Relaxed structures: CaCo4P2

One point defect at a time was put into CaCo4P2: P vacancy; Co vacancy. The perfect cell has 28 atoms. Its lattice was held, and the atoms relaxed.

CaCo4P2 (P42/mnm), relaxed in r2SCAN:
{"group": "P4_2/mnm", "cell": {"a": 7.032, "c": 3.47}, "sites": [["Ca", "2a", 0, 0, 0], ["Co", "8i", 0.078, 0.3406, 0.5], ["P", "4f", 0.2267, 0.7733, 0.5]]}

CaCo4P2 (P42/mnm), relaxed in PBEsol:
{"group": "P4_2/mnm", "cell": {"a": 6.985, "c": 3.463}, "sites": [["Ca", "2a", 0, 0, 0], ["Co", "8i", 0.0792, 0.3407, 0.5], ["P", "4f", 0.2264, 0.7736, 0.5]]}

CaCo4P2 (P42/mnm), relaxed in r2SCAN+rVV10:
{"group": "P4_2/mnm", "cell": {"a": 7.011, "c": 3.463}, "sites": [["Ca", "2a", 0, 0, 0], ["Co", "8i", 0.0781, 0.3408, 0.5], ["P", "4f", 0.2264, 0.7736, 0.5]]}

A neutral P vacancy in CaCo4P2 (P42/mnm), 28-atom cell, spin-polarized, relaxed in r2SCAN:
{"group": "Amm2", "cell": {"a": 6.939, "b": 9.945, "c": 9.945}, "sites": [["Ca", "2a", 0, 0, 0.0095], ["Ca", "2b", 0.5, 0, 0.0008], ["Ca", "4c", 0.2429, 0, 0.4957], ["Co", "4d", 0, 0.2099, 0.6248], ["Co", "4d", 0, 0.2177, 0.3616], ["Co", "4e", 0.5, 0.21, 0.3689], ["Co", "4e", 0.5, 0.211, 0.6306], ["Co", "8f", 0.2405, 0.1259, 0.2157], ["Co", "8f", 0.2505, 0.1289, 0.7899], ["P", "2a", 0, 0, 0.7231], ["P", "2b", 0.5, 0, 0.2799], ["P", "2b", 0.5, 0, 0.7202], ["P", "8f", 0.2521, 0.2216, 0.0019]]}

A neutral P vacancy in CaCo4P2 (P42/mnm), 28-atom cell, spin-polarized, relaxed in PBEsol:
{"group": "Amm2", "cell": {"a": 6.926, "b": 9.879, "c": 9.879}, "sites": [["Ca", "2a", 0, 0, 0.0204], ["Ca", "2b", 0.5, 0, 0.9985], ["Ca", "4c", 0.2375, 0, 0.491], ["Co", "4d", 0, 0.2111, 0.6329], ["Co", "4d", 0, 0.2221, 0.366], ["Co", "4e", 0.5, 0.209, 0.6304], ["Co", "4e", 0.5, 0.2098, 0.3677], ["Co", "8f", 0.251, 0.1342, 0.211], ["Co", "8f", 0.2519, 0.1294, 0.79], ["P", "2a", 0, 0, 0.7325], ["P", "2b", 0.5, 0, 0.2743], ["P", "2b", 0.5, 0, 0.7205], ["P", "8f", 0.2492, 0.2256, 0.0001]]}

A neutral P vacancy in CaCo4P2 (P42/mnm), 28-atom cell, spin-polarized, relaxed in r2SCAN+rVV10:
{"group": "Amm2", "cell": {"a": 6.926, "b": 9.915, "c": 9.915}, "sites": [["Ca", "2a", 0, 0, 0.0089], ["Ca", "2b", 0.5, 0, 0.0006], ["Ca", "4c", 0.2425, 0, 0.4955], ["Co", "4d", 0, 0.2101, 0.6244], ["Co", "4d", 0, 0.2174, 0.3615], ["Co", "4e", 0.5, 0.2097, 0.3686], ["Co", "4e", 0.5, 0.2113, 0.6307], ["Co", "8f", 0.2395, 0.1247, 0.2153], ["Co", "8f", 0.2502, 0.1293, 0.7904], ["P", "2a", 0, 0, 0.7231], ["P", "2b", 0.5, 0, 0.2801], ["P", "2b", 0.5, 0, 0.7202], ["P", "8f", 0.2524, 0.2217, 0.0023]]}

A neutral Co vacancy in CaCo4P2 (P42/mnm), 28-atom cell, spin-polarized, relaxed in r2SCAN (doubtful):
27
Lattice="0 0 6.9393 7.0323 0 0 0 7.0323 0" pbc="T T T"
Co 4.094 1.094 0
P 1.983 1.815 0
Co 5.932 2.981 0
P 5.031 5.135 0
Co 2.909 5.954 0
Ca 7.032 6.997 0
P 5.406 1.527 1.737
Co 0.502 2.398 1.677
Ca 3.484 3.518 1.703
Co 6.55 4.639 1.69
P 1.624 5.511 1.743
Co 2.419 0.587 1.775
Co 4.629 6.454 1.756
Co 4.075 1.11 3.47
P 1.95 1.974 3.47
Co 5.92 2.966 3.47
Co 1.14 4.073 3.47
P 5.078 5.085 3.47
Co 2.961 5.93 3.47
Ca 0 7.026 3.47
Co 2.419 0.587 5.165
P 5.406 1.527 5.202
Ca 3.484 3.518 5.237
Co 6.55 4.639 5.249
P 1.624 5.511 5.197
Co 4.629 6.454 5.183
Co 0.502 2.398 5.262

A neutral Co vacancy in CaCo4P2 (P42/mnm), 28-atom cell, spin-polarized, relaxed in PBEsol:
27
Lattice="0 0 6.9264 6.9853 0 0 0 6.9853 0" pbc="T T T"
Co 4.054 1.112 0
P 1.922 1.83 0
Co 5.83 2.96 0
P 5.072 5.072 0
Co 2.905 5.885 0
Ca 6.975 6.969 0
P 5.412 1.599 1.73
Co 0.58 2.393 1.68
Ca 3.468 3.495 1.716
Co 6.455 4.609 1.732
P 1.571 5.417 1.726
Co 4.602 6.425 1.74
Co 2.396 0.549 1.753
Ca 6.981 0.017 3.463
Co 4.045 1.114 3.463
P 1.898 1.925 3.463
Co 5.887 2.934 3.463
Co 1.117 4.03 3.463
P 5.08 5.055 3.463
Co 2.932 5.872 3.463
Co 2.396 0.549 5.174
P 5.412 1.599 5.196
Co 0.58 2.393 5.247
Ca 3.468 3.495 5.21
Co 6.455 4.609 5.194
P 1.571 5.417 5.2
Co 4.602 6.425 5.186

A neutral Co vacancy in CaCo4P2 (P42/mnm), 28-atom cell, spin-polarized, relaxed in r2SCAN+rVV10 (doubtful):
27
Lattice="0 0 6.9256 7.0108 0 0 0 7.0108 0" pbc="T T T"
Co 4.082 1.089 0
P 1.976 1.817 0
Co 5.91 2.97 0
P 5.018 5.116 0
Co 2.901 5.93 0
Ca 7.009 6.98 0
P 5.397 1.528 1.734
Co 0.508 2.397 1.669
Ca 3.476 3.506 1.702
Co 6.522 4.625 1.685
P 1.612 5.488 1.736
Co 2.41 0.583 1.77
Co 4.615 6.437 1.753
Co 4.061 1.105 3.463
P 1.938 1.969 3.463
Co 5.904 2.951 3.463
Co 1.132 4.063 3.463
P 5.071 5.064 3.463
Co 2.952 5.907 3.463
Ca 0.001 7.007 3.463
Co 2.41 0.583 5.156
P 5.397 1.528 5.192
Ca 3.476 3.506 5.224
Co 6.522 4.625 5.241
P 1.612 5.488 5.19
Co 4.615 6.437 5.173
Co 0.508 2.397 5.257
